Relaxed structures: Ba8Sb4OH2

In Ba8Sb4OH2, every Ba atom was replaced by Ca, Sr or Pb. Each began in the structure of Ba8Sb4OH2, and the atoms and the lattice relaxed within its symmetry.

Pb8Sb4OH2 (I4/mmm), held on the lattice of Ba8Sb4OH2, relaxed in PBEsol (VASP):
{"group": "I4/mmm", "cell": {"a": 5.176, "c": 37.488}, "sites": [["H", "4e", 0, 0, 0.2765], ["O", "2a", 0, 0, 0], ["Pb", "4c", 0, 0.5, 0], ["Pb", "4d", 0, 0.5, 0.25], ["Pb", "4e", 0, 0, 0.0642], ["Pb", "4e", 0, 0, 0.3285], ["Sb", "4e", 0, 0, 0.1929], ["Sb", "4e", 0, 0, 0.4396]]}
